Relaxed structures: TiW

Superlattices of TiW and TaW were built with (110) interfaces. Each has n planes of Ti and then n of Ta, and n was varied. Each stands free: its atoms and lattice relaxed, so the two kinds of layer share one in-plane lattice. The two pure crystals are given unstrained, in the same structure.

TiW (Pm-3m), relaxed in r2SCAN (VASP):
{"group": "Pm-3m", "cell": {"a": 3.169}, "sites": [["Ti", "1b", 0.5, 0.5, 0.5], ["W", "1a", 0, 0, 0]]}

TiW (Pm-3m), relaxed in LDA (ABINIT):
{"group": "Pm-3m", "cell": {"a": 3.113}, "sites": [["Ti", "1b", 0.5, 0.5, 0.5], ["W", "1a", 0, 0, 0]]}

TiW (Pm-3m), relaxed in TM (VASP):
{"group": "Pm-3m", "cell": {"a": 3.161}, "sites": [["Ti", "1b", 0.5, 0.5, 0.5], ["W", "1a", 0, 0, 0]]}

TiW (Pm-3m), relaxed in r2SCAN+SOC (VASP):
{"group": "Pm-3m", "cell": {"a": 3.16}, "sites": [["Ti", "1b", 0.5, 0.5, 0.5], ["W", "1a", 0, 0, 0]]}

TiW (Pm-3m), relaxed in WC (SIESTA):
{"group": "Pm-3m", "cell": {"a": 3.154}, "sites": [["Ti", "1b", 0.5, 0.5, 0.5], ["W", "1a", 0, 0, 0]]}

TaTiW2 (P4/mmm), 1 + 1 superlattice, relaxed in r2SCAN (VASP):
{"group": "P4/mmm", "cell": {"a": 4.528, "c": 3.207}, "sites": [["Ta", "1b", 0, 0, 0.5], ["Ti", "1d", 0.5, 0.5, 0.5], ["W", "2f", 0, 0.5, 0]]}

TaTiW2 (P4/mmm), 1 + 1 superlattice, relaxed in PBEsol (VASP):
{"group": "P4/mmm", "cell": {"a": 4.496, "c": 3.18}, "sites": [["Ta", "1d", 0.5, 0.5, 0.5], ["Ti", "1b", 0, 0, 0.5], ["W", "2f", 0, 0.5, 0]]}

TaTiW2 (P4/mmm), 1 + 1 superlattice, relaxed in LDA (ABINIT):
{"group": "P4/mmm", "cell": {"a": 4.457, "c": 3.147}, "sites": [["Ta", "1b", 0, 0, 0.5], ["Ti", "1d", 0.5, 0.5, 0.5], ["W", "2f", 0, 0.5, 0]]}

TaTiW2 (P4/mmm), 1 + 1 superlattice, relaxed in TM (VASP):
{"group": "P4/mmm", "cell": {"a": 4.518, "c": 3.199}, "sites": [["Ta", "1b", 0, 0, 0.5], ["Ti", "1d", 0.5, 0.5, 0.5], ["W", "2f", 0, 0.5, 0]]}

TaTiW2 (P4/mmm), 1 + 1 superlattice, relaxed in r2SCAN+SOC (VASP):
{"group": "P4/mmm", "cell": {"a": 4.521, "c": 3.194}, "sites": [["Ta", "1b", 0, 0, 0.5], ["Ti", "1d", 0.5, 0.5, 0.5], ["W", "2f", 0, 0.5, 0]]}

TaTiW2 (P4/mmm), 1 + 1 superlattice, relaxed in WC (SIESTA):
{"group": "P4/mmm", "cell": {"a": 4.511, "c": 3.189}, "sites": [["Ta", "1b", 0, 0, 0.5], ["Ti", "1d", 0.5, 0.5, 0.5], ["W", "2f", 0, 0.5, 0]]}

TaTiW2 (Pmma), 2 + 2 superlattice, relaxed in PBEsol (VASP):
{"group": "Pmma", "cell": {"a": 4.495, "b": 3.187, "c": 8.968}, "sites": [["Ta", "2f", 0.25, 0.5, 0.8709], ["Ti", "2f", 0.25, 0.5, 0.379], ["W", "2e", 0.25, 0, 0.127], ["W", "2e", 0.25, 0, 0.6205]]}

TaTiW2 (Pmmm), 3 + 3 superlattice, relaxed in r2SCAN (VASP):
{"group": "Pmmm", "cell": {"a": 3.213, "b": 4.523, "c": 13.554}, "sites": [["Ta", "1d", 0.5, 0, 0.5], ["Ta", "2t", 0.5, 0.5, 0.3293], ["Ti", "1f", 0.5, 0.5, 0], ["Ti", "2s", 0.5, 0, 0.1627], ["W", "1a", 0, 0, 0], ["W", "1g", 0, 0.5, 0.5], ["W", "2q", 0, 0, 0.3306], ["W", "2r", 0, 0.5, 0.162]]}

TaTiW2 (Pmmm), 3 + 3 superlattice, relaxed in PBEsol (VASP):
{"group": "Pmmm", "cell": {"a": 3.184, "b": 4.494, "c": 13.456}, "sites": [["Ta", "1d", 0.5, 0, 0.5], ["Ta", "2t", 0.5, 0.5, 0.3291], ["Ti", "1f", 0.5, 0.5, 0], ["Ti", "2s", 0.5, 0, 0.1625], ["W", "1a", 0, 0, 0], ["W", "1g", 0, 0.5, 0.5], ["W", "2q", 0, 0, 0.33], ["W", "2r", 0, 0.5, 0.1613]]}

TaTiW2 (Pmma), 4 + 4 superlattice, relaxed in r2SCAN (VASP):
{"group": "Pmma", "cell": {"a": 4.531, "b": 3.21, "c": 18.046}, "sites": [["Ta", "2f", 0.25, 0.5, 0.0639], ["Ta", "2f", 0.25, 0.5, 0.8082], ["Ti", "2f", 0.25, 0.5, 0.3167], ["Ti", "2f", 0.25, 0.5, 0.5612], ["W", "2e", 0.25, 0, 0.191], ["W", "2e", 0.25, 0, 0.4388], ["W", "2e", 0.25, 0, 0.6823], ["W", "2e", 0.25, 0, 0.9362]]}

TaTiW2 (Pmma), 4 + 4 superlattice, relaxed in PBEsol (VASP):
{"group": "Pmma", "cell": {"a": 4.506, "b": 3.184, "c": 17.876}, "sites": [["Ta", "2f", 0.25, 0.5, 0.4359], ["Ta", "2f", 0.25, 0.5, 0.6922], ["Ti", "2f", 0.25, 0.5, 0.1829], ["Ti", "2f", 0.25, 0.5, 0.9393], ["W", "2e", 0.25, 0, 0.0612], ["W", "2e", 0.25, 0, 0.3083], ["W", "2e", 0.25, 0, 0.564], ["W", "2e", 0.25, 0, 0.8185]]}

TaW (Pm-3m), relaxed in r2SCAN (VASP):
{"group": "Pm-3m", "cell": {"a": 3.231}, "sites": [["Ta", "1b", 0.5, 0.5, 0.5], ["W", "1a", 0, 0, 0]]}

TaW (Pm-3m), relaxed in LDA (ABINIT):
{"group": "Pm-3m", "cell": {"a": 3.18}, "sites": [["Ta", "1b", 0.5, 0.5, 0.5], ["W", "1a", 0, 0, 0]]}

TaW (Pm-3m), relaxed in TM (VASP):
{"group": "Pm-3m", "cell": {"a": 3.222}, "sites": [["Ta", "1b", 0.5, 0.5, 0.5], ["W", "1a", 0, 0, 0]]}

TaW (Pm-3m), relaxed in r2SCAN+SOC (VASP):
{"group": "Pm-3m", "cell": {"a": 3.224}, "sites": [["Ta", "1b", 0.5, 0.5, 0.5], ["W", "1a", 0, 0, 0]]}
